Relaxed structures: Cd4Se3S

In Cd4Se3S, one S atom in 4 was replaced by Cl, As or Br. All runs used one cell of 32 atoms, in which the atoms and the lattice relaxed.

Cd4Se3S (P-43m), relaxed in PBE (Quantum ESPRESSO):
{"group": "P-43m", "cell": {"a": 6.136}, "sites": [["Cd", "4e", 0.244, 0.244, 0.244], ["S", "1a", 0, 0, 0], ["Se", "3c", 0, 0.5, 0.5]]}

Cd4Se3S (P-43m), relaxed in LAK (VASP):
{"group": "P-43m", "cell": {"a": 6.177}, "sites": [["Cd", "4e", 0.2434, 0.2434, 0.2434], ["S", "1a", 0, 0, 0], ["Se", "3c", 0, 0.5, 0.5]]}

Cl substituting for S in Cd4Se3S (P-43m), 1 in 4, relaxed in PBE (Quantum ESPRESSO):
{"group": "I-43m", "cell": {"a": 12.36}, "sites": [["Cd", "8c", 0.1344, 0.1344, 0.1344], ["Cd", "24g", 0.1202, 0.3787, 0.3787], ["Cl", "2a", 0, 0, 0], ["S", "6b", 0, 0, 0.5], ["Se", "24g", 0.0024, 0.251, 0.749]]}

As substituting for S in Cd4Se3S (P-43m), 1 in 4, relaxed in PBE (Quantum ESPRESSO):
{"group": "I-43m", "cell": {"a": 12.301}, "sites": [["As", "2a", 0, 0, 0], ["Cd", "8c", 0.123, 0.123, 0.123], ["Cd", "24g", 0.1211, 0.1211, 0.623], ["S", "6b", 0, 0, 0.5], ["Se", "24g", 0.0006, 0.2514, 0.2514]]}

Br substituting for S in Cd4Se3S (P-43m), 1 in 4, relaxed in PBE (Quantum ESPRESSO):
{"group": "I-43m", "cell": {"a": 12.386}, "sites": [["Br", "2a", 0, 0, 0], ["Cd", "8c", 0.138, 0.138, 0.138], ["Cd", "24g", 0.1204, 0.3793, 0.3793], ["S", "6b", 0, 0, 0.5], ["Se", "24g", 0.0024, 0.252, 0.748]]}

Br substituting for S in Cd4Se3S (P-43m), 1 in 4, relaxed in LAK (VASP):
{"group": "I-43m", "cell": {"a": 12.469}, "sites": [["Br", "2a", 0, 0, 0], ["Cd", "8c", 0.1375, 0.1375, 0.1375], ["Cd", "24g", 0.1207, 0.3792, 0.3792], ["S", "6b", 0, 0, 0.5], ["Se", "24g", 0.0021, 0.2519, 0.7481]]}
